Computed properties of Na2TlPS4 (I-42m)

The starting structure is a calculated one from the Alexandria database (agm004766650).

Structure relaxed by HSE06 in the program VASP. Relaxed separately: r2SCAN (VASP), the machine-learned potential SevenNet-l3i5 and MS2 (GPAW).

Computing times, on virtual CPUs of a shared AMD EPYC server
Method | k-points | One run
HSE06 (VASP) | 3×3×3 | not given
r2SCAN (VASP) | 5×5×5 | not given
MS2 (GPAW) | 5×5×5 | 6.7 min on 4 CPUs
DSH (VASP) | 3×3×3 | not given
SevenNet-l3i5 | n/a | under 1 s on 1 CPU
One run is the wall time to compute the 8-atom cell from scratch, at fixed geometry with those k-points, plus any analysis of its bands, orbitals and charges, which differs between methods. One run of DSH (VASP) leaves out the run for its permittivity. Semilocal runs correct the energies, forces and stresses of HSE06 (VASP) for a coarse k-mesh, and a single run's time leaves them out.

Spin-orbit coupling is left out of the properties listed below, though the crystal holds Tl. The formation energy's elemental references include orthorhombic P and the S8 molecule. The HSE06 k-mesh is coarse, which can put its gap about 0.05 eV off.

data_Na2TlPS4
_symmetry_space_group_name_H-M 'I-42m'
_symmetry_Int_Tables_number 121
_cell_length_a 7.054
_cell_length_b 7.054
_cell_length_c 8.148
_cell_angle_alpha 90
_cell_angle_beta 90
_cell_angle_gamma 90
loop_
_atom_site_label
_atom_site_fract_x
_atom_site_fract_y
_atom_site_fract_z
Na1 0 0.5 0.25
P1 0 0 0.5
S1 0.1693 0.1693 0.3593
Tl1 0 0 0

P has 4 S at 2.04 Å.

At 0 K, PBEsol in the program VASP finds it unstable against strain, though PBEsol in the program GPAW finds no imaginary vibration at the zone centre.

Band gap (eV): HSE06 gives 3.73, r2SCAN gives 3.05, MS2 gives 3.12
Formation energy (eV/atom): HSE06 gives −0.797, r2SCAN gives −0.876, SevenNet-l3i5 gives −0.733, MS2 gives −0.788
Volume per atom (Å³): HSE06 gives 25.34, r2SCAN gives 24.87, SevenNet-l3i5 gives 25.75, MS2 gives 24.78
Harmonic-mean electron mass (m_e): HSE06 gives 0.562, r2SCAN gives 1.333
Highest TO phonon at Γ (cm⁻¹): SevenNet-l3i5 gives 500

In HSE06 the gap is indirect. LDA in the program GPAW disagrees on the volume per atom, giving 22.93 Å³.